Sc2Pd3ZnSi4 (P-4m2)

This crystal was built from Y2Pd3ZnSi4 (P-4m2) by replacing Y by Sc.

How was it computed?
The DFT code relaxed the cell in PBEsol, with the DFT code's soft PAW datasets, plane waves to 420 eV, Gaussian smearing of 0.1 eV. A copy was also relaxed with the hybrid HISS and the machine-learned potential MACE-MPA-0.

Computing times, on virtual CPUs of a shared AMD EPYC server
Method | k-points | One run
PBEsol | 8×8×3 | 36 s on 1 CPU
r2SCAN | 8×8×3 | 34 s on 1 CPU
HISS | 8×8×3 | 82 s on 16 CPUs
MACE-MPA-0 | n/a | under 1 s on 1 CPU
One run is the wall time to compute the 10-atom cell from scratch, at fixed geometry with those k-points, plus any analysis of its bands, orbitals and charges, which differs between methods.

HISS tends to make a metal's bands too wide and its moments too large, so a GGA is often nearer to measurement. HISS is a doubly range-separated hybrid on PBE, with exact exchange only at middle range. The density of states is a broadened average over interpolated bands, and can be 20% or more from the value at the Fermi level itself.

Where are the atoms?
The crystal is tetragonal (P-4m2). Its primitive cell in extended XYZ format, in Å:
10
Lattice="-3.7878 0 0 0 -3.7878 0 0 0 10.9366" pbc="T T T"
Si -1.894 -1.894 5.468
Si 0 0 5.468
Si 0 -1.894 9.351
Si -1.894 0 1.586
Zn -1.894 -1.894 0
Sc 0 -1.894 2.518
Sc -1.894 0 8.418
Pd 0 0 0
Pd 0 -1.894 7.005
Pd -1.894 0 3.932

What does the calculation predict?
Property | PBEsol | HISS | MACE-MPA-0
Formation energy (eV/atom) | −0.762 | n/a | −0.676
Volume per atom (Å³) | 15.69 | 15.79 | 16.32
Bulk modulus (GPa) | 140 | n/a | 128
Density of states at E_F (states/eV per atom) | 0.31 | 0.23 | n/a
Shear modulus (GPa) | 52 | n/a | 32
Debye temperature from elasticity (K) | 387 | n/a | 308
Highest phonon at Γ (cm⁻¹) | 405 | n/a | 366

It has no band gap in PBEsol, and the states at the Fermi level are mainly Si p and Sc d. It has none in HISS either.

What is known of its stability?
At 0 K, PBEsol finds no imaginary vibration at the zone centre, though MACE-MPA-0 finds a vibration that is very soft or unstable.